Relaxed structures: Ni2CuAl3

In Ni2CuAl3, one Ni atom in 8 (next to 9 Al, 1 Cu and 4 Ni) was replaced by Mn or Ga. All runs used one cell of 24 atoms, in which the atoms and the lattice relaxed.

Mn substituting for Ni (next to 9 Al, 1 Cu and 4 Ni) in Ni2CuAl3 (P4mm), 1 in 8, spin-polarized, relaxed in PBEsol (VASP):
{"group": "I4mm", "cell": {"a": 5.999, "c": 16.472}, "sites": [["Al", "2a", 0, 0, 0.3428], ["Al", "2a", 0, 0, 0.8486], ["Al", "4b", 0, 0.5, 0.3481], ["Al", "8c", 0.2485, 0.2485, 0.0795], ["Al", "8c", 0.2493, 0.2493, 0.7432], ["Cu", "2a", 0, 0, 0.5007], ["Cu", "2a", 0, 0, 0.9996], ["Cu", "4b", 0, 0.5, 0.4999], ["Mn", "2a", 0, 0, 0.1676], ["Ni", "2a", 0, 0, 0.6674], ["Ni", "4b", 0, 0.5, 0.1666], ["Ni", "8c", 0.2474, 0.2474, 0.4134]]}

Ga substituting for Ni (next to 9 Al, 1 Cu and 4 Ni) in Ni2CuAl3 (P4mm), 1 in 8, relaxed in PBEsol (VASP):
24
Lattice="6.2181 0.1044 0.0094 -0.1044 -6.2181 -0.0094 -3.1732 -3.1732 -7.8751" pbc="T T T"
Al -3.205 -9.3 -7.809
Al 2.763 -6.268 -7.804
Al 0.104 -5.991 -7.827
Al -0.173 -3.332 -7.804
Ni 1.191 -7.912 -6.606
Ni -1.817 -4.904 -6.606
Ga -1.467 -7.562 -6.544
Ni 1.627 -4.468 -6.541
Al 2.763 -6.286 -5.09
Al 0.102 -5.993 -5.067
Al -0.191 -3.332 -5.09
Al 3.136 -2.959 -5.114
Cu -1.531 -7.626 -4.012
Cu 4.381 -4.785 -3.939
Cu 1.652 -4.443 -3.899
Cu 1.31 -1.714 -3.939
Ni 2.803 -6.345 -2.525
Ni 0.05 -6.046 -2.519
Ni -0.25 -3.292 -2.525
Ni 3.21 -2.886 -2.53
Al 4.785 -1.31 -1.585
Al 4.4 -4.737 -1.498
Al 1.603 -4.492 -1.526
Al 1.358 -1.695 -1.498
